Orthorhombic CsCoO2 from first principles

The starting structure is Materials Project mp-1189724.

Method
VASP relaxed the atoms and the lattice in PBE+U, with PBE PAW potentials (O, Co, Cs_sv), a 520 eV cutoff, Gaussian smearing of 0.05 eV, U = 3.32 eV on Co d and 4×4×3 k-points along the computed cell's own vectors. r2SCAN was run once at that geometry, with no U, from the same starting spins. The spins are collinear and spin–orbit coupling is left out, so no moment has an orbital part. An atom's moment is the part within a sphere round it, so the atoms' moments needn't add up to the cell's. In a test, such moments on V to Ni lay typically 0.2 to 0.4 μB from measured ordered moments. In a test, a search of spin orders like the one below ended with antiparallel spins for three in four known antiferromagnets, and with parallel ones for seven in eight ferromagnets.

Computing times, on virtual CPUs of a shared server
Method | k-points | Work | Runs | Total CPU time
PBE+U (VASP) | 4×4×3 | 1 cell of 16 atoms, relaxed | 24 | 6.7 h
r2SCAN (VASP) | 4×4×3 | 1 cell of 16 atoms, fixed geometry | 1 | 60 min
A total includes any relaxation, mostly from another method's geometry, and further runs for band edges, spin states, other properties or references, whose cells and meshes can differ.

The PBE+U formation energy is against the pure elements, each relaxed by the same method but with no U on Co. It includes the fitted corrections of Wang et al. (2021) that the Materials Project uses: −0.687 eV for each O and −1.638 eV for each Co. In a test on known compounds, such values lay typically 0.05 eV per atom from measured enthalpies, and over 0.18 in one case of ten. It doesn't show whether the crystal is stable against other compounds.

Structure
The crystal is orthorhombic (Cmce). Its 16-atom cell in JSON:
{"lattice_angstrom": [[3.0748, -6.2211, 0.0], [3.0748, 6.2211, 0.0], [0.0, 0.0, 8.3832]], "species": ["O", "O", "O", "O", "O", "O", "O", "O", "Co", "Co", "Co", "Co", "Cs", "Cs", "Cs", "Cs"], "fractional": [[0.4016, 0.5984, 0.433], [0.5984, 0.4016, 0.567], [0.0984, 0.9016, 0.933], [0.9016, 0.0984, 0.067], [0.8291, 0.6709, 0.25], [0.6709, 0.8291, 0.75], [0.1709, 0.3291, 0.75], [0.3291, 0.1709, 0.25], [0.0464, 0.9536, 0.1476], [0.9536, 0.0464, 0.8524], [0.4536, 0.5464, 0.6476], [0.5464, 0.4536, 0.3524], [0.3382, 0.6618, 0.0714], [0.6618, 0.3382, 0.9286], [0.1618, 0.8382, 0.5714], [0.8382, 0.1618, 0.4286]]}

Spin moments in μB, in the same order of atoms:
PBE+U: −0.35 −0.35 0.35 0.35 0.00 0.00 0.00 0.00 2.83 2.83 −2.83 −2.83 0.00 0.00 0.00 0.00
r2SCAN: −0.39 −0.39 0.39 0.39 0.00 0.00 0.00 0.00 2.73 2.73 −2.73 −2.73 0.00 0.00 0.00 0.00

Results
Property | Method and value
Net spin moment of the 16-atom cell | PBE+U gives 0.00 μB, r2SCAN gives 0.00 μB
Formation energy | PBE+U gives −1.530 eV/atom
Volume | PBE+U gives 20.04 Å³ per atom

In PBE+U the state given has antiparallel spins that cancel, and a gap at the computed k-points. Its spins started with sizes of 4 μB on Co. The crystal was first relaxed from a start with parallel spins, and two other patterns of signs were then tried at that geometry. The lower lay 243 meV per atom of Co below the first state, so it was relaxed in its turn and is the one given. The first had parallel spins, with a net moment of 16.00 μB for this cell. An order that wasn't tried may lie lower. The relaxation kept the symmetry of the atoms and their starting spins. Any distortions of under 0.02 Å were then averaged out.

Experiment
The measured lattice constant a is 5.9936 Å at 300 K (Ali et al., 2015), while PBE+U gives 6.150 Å. The measured lattice constant c is 8.2735 Å at 300 K (Ali et al., 2015), while PBE+U gives 8.383 Å. The measured lattice constant b is 12.2529 Å at 300 K (Ali et al., 2015), while PBE+U gives 12.442 Å. The measured ordered moment of Co is 2.628 μB at 300 K (Ali et al., 2015; it includes the orbital moment), while PBE+U gives 2.83 μB.